Relaxed structures: HfSnO4

In HfSnO4, a fraction x of the Hf atoms was replaced by Zr. Every composition used one cell of 12 atoms with 2 of these sites, and the atoms and the lattice relaxed.

HfSnO4 (Pmma), relaxed in AM05 (VASP):
{"group": "Pmma", "cell": {"a": 4.0, "b": 6.454, "c": 9.43}, "sites": [["Hf", "2f", 0.25, 0.5, 0.1389], ["O", "2e", 0.25, 0, 0.5812], ["O", "2f", 0.25, 0.5, 0.9175], ["O", "4k", 0.25, 0.2515, 0.2508], ["Sn", "2e", 0.25, 0, 0.3618]]}

HfZrSn2O8 (Pmm2), relaxed in PBEsol (our DFT code):
{"group": "Pmm2", "cell": {"a": 4.008, "b": 6.473, "c": 9.461}, "sites": [["Hf", "1b", 0, 0.5, 0.8594], ["O", "1a", 0, 0, 0.4196], ["O", "1b", 0, 0.5, 0.0806], ["O", "1c", 0.5, 0, 0.5818], ["O", "1d", 0.5, 0.5, 0.9156], ["O", "2g", 0, 0.2513, 0.7477], ["O", "2h", 0.5, 0.2509, 0.2529], ["Sn", "1a", 0, 0, 0.6379], ["Sn", "1c", 0.5, 0, 0.3639], ["Zr", "1d", 0.5, 0.5, 0.14]]}

HfZrSn2O8 (Pmm2), relaxed in AM05 (VASP):
{"group": "Pmm2", "cell": {"a": 4.011, "b": 6.475, "c": 9.456}, "sites": [["Hf", "1b", 0, 0.5, 0.8596], ["O", "1a", 0, 0, 0.42], ["O", "1b", 0, 0.5, 0.0796], ["O", "1c", 0.5, 0, 0.5821], ["O", "1d", 0.5, 0.5, 0.9148], ["O", "2g", 0, 0.2515, 0.7485], ["O", "2h", 0.5, 0.2508, 0.2525], ["Sn", "1a", 0, 0, 0.6388], ["Sn", "1c", 0.5, 0, 0.3639], ["Zr", "1d", 0.5, 0.5, 0.1393]]}

ZrSnO4 (Pmma), relaxed in r2SCAN (our DFT code) (doubtful: two programs disagree under PBEsol):
{"group": "Pmma", "cell": {"a": 4.014, "b": 6.495, "c": 9.484}, "sites": [["O", "2e", 0.25, 0, 0.5812], ["O", "2f", 0.25, 0.5, 0.9175], ["O", "4k", 0.25, 0.2503, 0.2549], ["Sn", "2e", 0.25, 0, 0.3643], ["Zr", "2f", 0.25, 0.5, 0.1421]]}

ZrSnO4 (Pmma), relaxed in PBEsol (our DFT code) (doubtful: two programs disagree under PBEsol):
{"group": "Pmma", "cell": {"a": 4.015, "b": 6.49, "c": 9.471}, "sites": [["O", "2e", 0.25, 0, 0.5811], ["O", "2f", 0.25, 0.5, 0.9175], ["O", "4k", 0.25, 0.2508, 0.2532], ["Sn", "2e", 0.25, 0, 0.3634], ["Zr", "2f", 0.25, 0.5, 0.1409]]}

ZrSnO4 (Pmma), relaxed in AM05 (VASP):
{"group": "Pmma", "cell": {"a": 4.023, "b": 6.497, "c": 9.48}, "sites": [["O", "2e", 0.25, 0, 0.581], ["O", "2f", 0.25, 0.5, 0.9177], ["O", "4k", 0.25, 0.2507, 0.2532], ["Sn", "2e", 0.25, 0, 0.3633], ["Zr", "2f", 0.25, 0.5, 0.1408]]}
